Relaxed structures: TaWTiN3

One point defect at a time was put into TaWTiN3: Ti-on-Ta antisite; W-on-Ta antisite; W vacancy. The perfect cell has 36 atoms. Its lattice was held, and the atoms relaxed.

TaWTiN3 (P3), relaxed in PBEsol (VASP):
{"group": "P3", "cell": {"a": 5.101, "c": 2.823}, "sites": [["N", "3d", 0.0019, 0.6048, 0], ["Ta", "1a", 0, 0, 0.9999], ["Ti", "1c", "2/3", "1/3", 0.5001], ["W", "1b", "1/3", "2/3", 0.5001]]}

A neutral Ti-on-Ta antisite in TaWTiN3 (P3), 36-atom cell, relaxed in PBEsol (VASP):
{"group": "R3", "cell": {"a": 8.835, "c": 16.938}, "sites": [["N", "9b", 0.0692, 0.5338, 0.3334], ["N", "9b", 0.0693, 0.5338, 0], ["N", "9b", 0.0695, 0.5335, 0.1664], ["N", "9b", 0.0699, 0.5338, 0.5001], ["N", "9b", 0.0699, 0.5337, 0.8335], ["N", "9b", 0.0737, 0.5353, 0.6667], ["Ta", "3a", 0, 0, 0.1669], ["Ta", "3a", 0, 0, 0.3331], ["Ta", "3a", 0, 0, 0.5], ["Ta", "3a", 0, 0, 0.6669], ["Ta", "3a", 0, 0, 0.8332], ["Ti", "3a", 0, 0, 0.0001], ["Ti", "9b", 0.0003, 0.6679, 0.9169], ["Ti", "9b", 0.0005, 0.668, 0.0831], ["W", "9b", 0.0002, 0.3325, 0.9169], ["W", "9b", 0.0004, 0.3325, 0.083]]}

A neutral W-on-Ta antisite in TaWTiN3 (P3), 36-atom cell, relaxed in PBEsol (VASP):
{"group": "R3", "cell": {"a": 8.835, "c": 16.938}, "sites": [["N", "9b", 0.069, 0.5338, 0.1666], ["N", "9b", 0.0693, 0.5337, 0.5002], ["N", "9b", 0.0695, 0.5338, 0.8332], ["N", "9b", 0.0695, 0.5339, 0], ["N", "9b", 0.0698, 0.5339, 0.3333], ["N", "9b", 0.0734, 0.5356, 0.6667], ["Ta", "3a", 0, 0, 0.1656], ["Ta", "3a", 0, 0, 0.3332], ["Ta", "3a", 0, 0, 0.5], ["Ta", "3a", 0, 0, 0.6669], ["Ta", "3a", 0, 0, 0.8344], ["Ti", "9b", 0, 0.6663, 0.4166], ["Ti", "9b", 0.0002, 0.6667, 0.5834], ["W", "3a", 0, 0, 0], ["W", "9b", 0.0005, 0.3337, 0.2499], ["W", "9b", 0.0009, 0.334, 0.4168]]}

A neutral W vacancy in TaWTiN3 (P3), 36-atom cell, relaxed in PBEsol (VASP):
{"group": "R3", "cell": {"a": 8.835, "c": 16.938}, "sites": [["N", "9b", 0.0686, 0.2062, 0.4964], ["N", "9b", 0.0687, 0.206, 0.6699], ["N", "9b", 0.0718, 0.2019, 0.3333], ["N", "9b", 0.0719, 0.1998, 0.9998], ["N", "9b", 0.0719, 0.2014, 0.1681], ["N", "9b", 0.0721, 0.2005, 0.8325], ["Ta", "9b", 0.0019, 0.6629, 0.1656], ["Ta", "9b", 0.0024, 0.6635, 0.3344], ["Ti", "9b", 0.0022, 0.3412, 0.25], ["Ti", "9b", 0.0027, 0.3358, 0.75], ["W", "3a", 0, 0, 0.0842], ["W", "3a", 0, 0, 0.2516], ["W", "3a", 0, 0, 0.4215], ["W", "3a", 0, 0, 0.7449], ["W", "3a", 0, 0, 0.9151]]}
